Relaxed structures: HgTe

Hydrostatic pressure was applied to HgTe. The atoms and the lattice relaxed at each pressure.

HgTe (P63/mmc), unstable to distortion according to a learned potential, relaxed in optB86b-vdW (VASP) (doubtful: the k-mesh, or the interpolation on it, may be too coarse):
{"group": "P6_3/mmc", "cell": {"a": 4.901, "c": 6.729}, "sites": [["Hg", "2d", "1/3", "2/3", 0.75], ["Te", "2c", "1/3", "2/3", 0.25]]}

HgTe (P63/mmc), unstable to distortion according to a learned potential, relaxed in HSE06 (our DFT code) (doubtful: it relaxed to a cell whose proportions differ from the given one's by over 8%):
{"group": "P6_3/mmc", "cell": {"a": 4.791, "c": 7.357}, "sites": [["Hg", "2d", "1/3", "2/3", 0.75], ["Te", "2c", "1/3", "2/3", 0.25]]}

HgTe (P63/mmc), unstable to distortion according to a learned potential, relaxed in HISS (our DFT code) (doubtful: it relaxed to a cell whose proportions differ from the given one's by over 8%):
{"group": "P6_3/mmc", "cell": {"a": 4.754, "c": 7.339}, "sites": [["Hg", "2d", "1/3", "2/3", 0.75], ["Te", "2c", "1/3", "2/3", 0.25]]}

HgTe (P63/mmc), at 0.5 GPa, relaxed in PBEsol (our DFT code) (doubtful: the k-mesh, or the interpolation on it, may be too coarse):
{"group": "P6_3/mmc", "cell": {"a": 4.844, "c": 6.515}, "sites": [["Hg", "2d", "1/3", "2/3", 0.75], ["Te", "2c", "1/3", "2/3", 0.25]]}

HgTe (P63/mmc), at 0.5 GPa, relaxed in optB86b-vdW (VASP) (doubtful: the k-mesh, or the interpolation on it, may be too coarse):
{"group": "P6_3/mmc", "cell": {"a": 4.894, "c": 6.636}, "sites": [["Hg", "2d", "1/3", "2/3", 0.75], ["Te", "2c", "1/3", "2/3", 0.25]]}

HgTe (P63/mmc), at 0.5 GPa, relaxed in optPBE-vdW (VASP) (doubtful: the k-mesh, or the interpolation on it, may be too coarse):
{"group": "P6_3/mmc", "cell": {"a": 4.932, "c": 6.951}, "sites": [["Hg", "2d", "1/3", "2/3", 0.75], ["Te", "2c", "1/3", "2/3", 0.25]]}

HgTe (P63/mmc), at 0.5 GPa, relaxed in r2SCAN (VASP) (doubtful: it relaxed to a cell whose proportions differ from the given one's by over 8%):
{"group": "P6_3/mmc", "cell": {"a": 4.804, "c": 7.141}, "sites": [["Hg", "2d", "1/3", "2/3", 0.75], ["Te", "2c", "1/3", "2/3", 0.25]]}

HgTe (P63/mmc), at 0.5 GPa, relaxed in HSE06 (our DFT code) (doubtful: it relaxed to a cell whose proportions differ from the given one's by over 8%):
{"group": "P6_3/mmc", "cell": {"a": 4.787, "c": 7.157}, "sites": [["Hg", "2d", "1/3", "2/3", 0.75], ["Te", "2c", "1/3", "2/3", 0.25]]}

HgTe (P63/mmc), at 0.5 GPa, relaxed in HISS (our DFT code) (doubtful: it relaxed to a cell whose proportions differ from the given one's by over 8%):
{"group": "P6_3/mmc", "cell": {"a": 4.749, "c": 7.179}, "sites": [["Hg", "2d", "1/3", "2/3", 0.75], ["Te", "2c", "1/3", "2/3", 0.25]]}

HgTe (P63/mmc), at 0.5 GPa, relaxed in vdW-DF2 (SIESTA) (doubtful: the k-mesh, or the interpolation on it, may be too coarse):
{"group": "P6_3/mmc", "cell": {"a": 5.113, "c": 7.073}, "sites": [["Hg", "2d", "1/3", "2/3", 0.75], ["Te", "2c", "1/3", "2/3", 0.25]]}

HgTe (P63/mmc), at 1 GPa, relaxed in PBEsol (our DFT code) (doubtful: the k-mesh, or the interpolation on it, may be too coarse):
{"group": "P6_3/mmc", "cell": {"a": 4.839, "c": 6.447}, "sites": [["Hg", "2d", "1/3", "2/3", 0.75], ["Te", "2c", "1/3", "2/3", 0.25]]}

HgTe (P63/mmc), at 1 GPa, relaxed in optB86b-vdW (VASP) (doubtful: the k-mesh, or the interpolation on it, may be too coarse):
{"group": "P6_3/mmc", "cell": {"a": 4.887, "c": 6.563}, "sites": [["Hg", "2d", "1/3", "2/3", 0.75], ["Te", "2c", "1/3", "2/3", 0.25]]}

HgTe (P63/mmc), at 1 GPa, relaxed in optPBE-vdW (VASP) (doubtful: the k-mesh, or the interpolation on it, may be too coarse):
{"group": "P6_3/mmc", "cell": {"a": 4.926, "c": 6.826}, "sites": [["Hg", "2d", "1/3", "2/3", 0.75], ["Te", "2c", "1/3", "2/3", 0.25]]}

HgTe (P63/mmc), at 1 GPa, relaxed in r2SCAN (VASP) (doubtful: it relaxed to a cell whose proportions differ from the given one's by over 8%):
{"group": "P6_3/mmc", "cell": {"a": 4.797, "c": 7.025}, "sites": [["Hg", "2d", "1/3", "2/3", 0.75], ["Te", "2c", "1/3", "2/3", 0.25]]}

HgTe (P63/mmc), at 1 GPa, relaxed in HSE06 (our DFT code) (doubtful: it relaxed to a cell whose proportions differ from the given one's by over 8%):
{"group": "P6_3/mmc", "cell": {"a": 4.781, "c": 7.023}, "sites": [["Hg", "2d", "1/3", "2/3", 0.75], ["Te", "2c", "1/3", "2/3", 0.25]]}

HgTe (P63/mmc), at 1 GPa, relaxed in HISS (our DFT code) (doubtful: it relaxed to a cell whose proportions differ from the given one's by over 8%):
{"group": "P6_3/mmc", "cell": {"a": 4.743, "c": 7.061}, "sites": [["Hg", "2d", "1/3", "2/3", 0.75], ["Te", "2c", "1/3", "2/3", 0.25]]}

HgTe (P63/mmc), at 1 GPa, relaxed in vdW-DF2 (SIESTA) (doubtful: the k-mesh, or the interpolation on it, may be too coarse):
{"group": "P6_3/mmc", "cell": {"a": 5.107, "c": 6.933}, "sites": [["Hg", "2d", "1/3", "2/3", 0.75], ["Te", "2c", "1/3", "2/3", 0.25]]}

HgTe (P63/mmc), at 2 GPa, relaxed in PBEsol (our DFT code) (doubtful: the k-mesh, or the interpolation on it, may be too coarse):
{"group": "P6_3/mmc", "cell": {"a": 4.824, "c": 6.346}, "sites": [["Hg", "2d", "1/3", "2/3", 0.75], ["Te", "2c", "1/3", "2/3", 0.25]]}

HgTe (P63/mmc), at 2 GPa, relaxed in optB86b-vdW (VASP) (doubtful: the k-mesh, or the interpolation on it, may be too coarse):
{"group": "P6_3/mmc", "cell": {"a": 4.868, "c": 6.454}, "sites": [["Hg", "2d", "1/3", "2/3", 0.75], ["Te", "2c", "1/3", "2/3", 0.25]]}

HgTe (P63/mmc), at 2 GPa, relaxed in optPBE-vdW (VASP) (doubtful: the k-mesh, or the interpolation on it, may be too coarse):
{"group": "P6_3/mmc", "cell": {"a": 4.911, "c": 6.652}, "sites": [["Hg", "2d", "1/3", "2/3", 0.75], ["Te", "2c", "1/3", "2/3", 0.25]]}

HgTe (P63/mmc), at 2 GPa, relaxed in r2SCAN (VASP) (doubtful: it relaxed to a cell whose proportions differ from the given one's by over 8%):
{"group": "P6_3/mmc", "cell": {"a": 4.784, "c": 6.844}, "sites": [["Hg", "2d", "1/3", "2/3", 0.75], ["Te", "2c", "1/3", "2/3", 0.25]]}

HgTe (P63/mmc), at 2 GPa, relaxed in HSE06 (our DFT code) (doubtful: it relaxed to a cell whose proportions differ from the given one's by over 8%):
{"group": "P6_3/mmc", "cell": {"a": 4.767, "c": 6.836}, "sites": [["Hg", "2d", "1/3", "2/3", 0.75], ["Te", "2c", "1/3", "2/3", 0.25]]}

HgTe (P63/mmc), at 2 GPa, relaxed in HISS (our DFT code) (doubtful: it relaxed to a cell whose proportions differ from the given one's by over 8%):
{"group": "P6_3/mmc", "cell": {"a": 4.729, "c": 6.889}, "sites": [["Hg", "2d", "1/3", "2/3", 0.75], ["Te", "2c", "1/3", "2/3", 0.25]]}

HgTe (P63/mmc), at 2 GPa, relaxed in vdW-DF2 (SIESTA) (doubtful: the k-mesh, or the interpolation on it, may be too coarse):
{"group": "P6_3/mmc", "cell": {"a": 5.089, "c": 6.761}, "sites": [["Hg", "2d", "1/3", "2/3", 0.75], ["Te", "2c", "1/3", "2/3", 0.25]]}
